Relaxed structures: Nb2SSe3

In a sheet of Nb2SSe3, a fraction x of the Se atoms was replaced by Te. Every composition used one cell of 12 atoms with 6 of these sites, and the atoms and the in-plane lattice relaxed.

A sheet of Nb2STeSe2, relaxed in PBEsol (GPAW):
12
Lattice="3.4176 5.937 0 -6.8442 0.0053 0 0 0 16.4786" pbc="T T F"
Te 0.854 5.396 6.291
Se -2.567 5.37 6.536
S -4.26 2.445 6.741
S -0.875 2.443 6.72
Nb -4.333 0.515 8.188
Nb -0.806 0.499 8.206
Nb 0.852 3.31 8.18
Nb -2.563 3.382 8.21
Se 0.855 5.385 9.761
Se -0.862 2.415 9.931
Se -2.577 5.384 9.87
Te -4.281 2.417 10.21

A sheet of Nb2STe2Se, relaxed in PBEsol (GPAW):
12
Lattice="3.4297 6.0244 0 -6.8593 0 0 0 0 16.5551" pbc="T T F"
Te -2.572 5.447 6.314
Te 0.857 5.447 6.314
S -4.287 2.484 6.798
S -0.857 2.484 6.798
Nb -4.287 0.533 8.243
Nb -0.857 0.533 8.243
Nb -2.572 3.393 8.23
Nb 0.857 3.393 8.23
Se -2.572 5.461 9.814
Se 0.857 5.461 9.814
Te -4.287 2.432 10.251
Te -0.857 2.432 10.251

A sheet of Nb4S2Te5Se, relaxed in PBEsol (GPAW):
12
Lattice="3.47 6.0941 0 -6.94 0 0 0 0 16.5934" pbc="T T F"
Te -2.602 5.503 6.296
Te 0.867 5.516 6.398
S -4.313 2.518 6.811
S -0.892 2.518 6.811
Nb -4.414 0.553 8.23
Nb -0.791 0.553 8.23
Nb 0.867 3.361 8.208
Nb -2.602 3.468 8.237
Se -2.602 5.524 9.838
Te 0.867 5.521 10.01
Te -4.339 2.46 10.231
Te -0.866 2.46 10.231

A sheet of Nb2STe3, relaxed in PBEsol (GPAW):
12
Lattice="3.4973 6.1459 0 -6.9947 0 0 0 0 16.6317" pbc="T T F"
Te -2.623 5.555 6.384
Te 0.874 5.555 6.384
S -4.372 2.55 6.801
S -0.874 2.55 6.801
Nb -4.372 0.589 8.218
Nb -0.874 0.589 8.218
Nb -2.623 3.412 8.219
Nb 0.874 3.412 8.219
Te -2.623 5.564 10.031
Te 0.874 5.564 10.031
Te -4.372 2.479 10.228
Te -0.874 2.479 10.228
